Relaxed structures: SrHfO3

In SrHfO3, one Hf atom in 8 was replaced by Ti, V or Bi. All runs used one cell of 40 atoms, in which the atoms and the lattice relaxed.

SrHfO3 (Pm-3m), relaxed in r2SCAN (VASP):
{"group": "Pm-3m", "cell": {"a": 4.106}, "sites": [["Hf", "1a", 0, 0, 0], ["O", "3d", 0, 0, 0.5], ["Sr", "1b", 0.5, 0.5, 0.5]]}

Ti substituting for Hf in SrHfO3 (Pm-3m), 1 in 8, relaxed in r2SCAN (VASP):
{"group": "Pm-3m", "cell": {"a": 8.166}, "sites": [["Hf", "1b", 0.5, 0.5, 0.5], ["Hf", "3c", 0, 0.5, 0.5], ["Hf", "3d", 0, 0, 0.5], ["O", "6e", 0, 0, 0.2433], ["O", "6f", 0.2495, 0.5, 0.5], ["O", "12h", 0, 0.2493, 0.5], ["Sr", "8g", 0.2472, 0.2472, 0.2472], ["Ti", "1a", 0, 0, 0]]}

Ti substituting for Hf in SrHfO3 (Pm-3m), 1 in 8, relaxed in PBEsol (GPAW):
{"group": "Pm-3m", "cell": {"a": 8.18}, "sites": [["Hf", "1b", 0.5, 0.5, 0.5], ["Hf", "3c", 0, 0.5, 0.5], ["Hf", "3d", 0, 0, 0.5], ["O", "6e", 0, 0, 0.2425], ["O", "6f", 0.2495, 0.5, 0.5], ["O", "12h", 0, 0.2493, 0.5], ["Sr", "8g", 0.2469, 0.2469, 0.2469], ["Ti", "1a", 0, 0, 0]]}

V substituting for Hf in SrHfO3 (Pm-3m), 1 in 8, spin-polarized, relaxed in r2SCAN (VASP) (doubtful: the cell's symmetry or starting geometry may have kept it from a lower structure):
{"group": "Pm-3m", "cell": {"a": 8.154}, "sites": [["Hf", "1b", 0.5, 0.5, 0.5], ["Hf", "3c", 0, 0.5, 0.5], ["Hf", "3d", 0, 0, 0.5], ["O", "6e", 0, 0, 0.2414], ["O", "6f", 0.2494, 0.5, 0.5], ["O", "12h", 0, 0.2491, 0.5], ["Sr", "8g", 0.2465, 0.2465, 0.2465], ["V", "1a", 0, 0, 0]]}

V substituting for Hf in SrHfO3 (Pm-3m), 1 in 8, spin-polarized, relaxed in PBEsol (GPAW) (doubtful: the cell's symmetry or starting geometry may have kept it from a lower structure):
{"group": "Pm-3m", "cell": {"a": 8.168}, "sites": [["Hf", "1b", 0.5, 0.5, 0.5], ["Hf", "3c", 0, 0.5, 0.5], ["Hf", "3d", 0, 0, 0.5], ["O", "6e", 0, 0, 0.2407], ["O", "6f", 0.2494, 0.5, 0.5], ["O", "12h", 0, 0.2491, 0.5], ["Sr", "8g", 0.2463, 0.2463, 0.2463], ["V", "1a", 0, 0, 0]]}

Bi substituting for Hf in SrHfO3 (Pm-3m), 1 in 8, spin-polarized, relaxed in r2SCAN (VASP):
{"group": "Pm-3m", "cell": {"a": 8.269}, "sites": [["Bi", "1a", 0, 0, 0], ["Hf", "1b", 0.5, 0.5, 0.5], ["Hf", "3c", 0, 0.5, 0.5], ["Hf", "3d", 0, 0, 0.5], ["O", "6e", 0, 0, 0.2587], ["O", "6f", 0.2505, 0.5, 0.5], ["O", "12h", 0, 0.2508, 0.5], ["Sr", "8g", 0.2523, 0.2523, 0.2523]]}

Bi substituting for Hf in SrHfO3 (Pm-3m), 1 in 8, spin-polarized, relaxed in PBEsol (GPAW):
{"group": "Pm-3m", "cell": {"a": 8.281}, "sites": [["Bi", "1a", 0, 0, 0], ["Hf", "1b", 0.5, 0.5, 0.5], ["Hf", "3c", 0, 0.5, 0.5], ["Hf", "3d", 0, 0, 0.5], ["O", "6e", 0, 0, 0.2578], ["O", "6f", 0.2505, 0.5, 0.5], ["O", "12h", 0, 0.2507, 0.5], ["Sr", "8g", 0.2522, 0.2522, 0.2522]]}
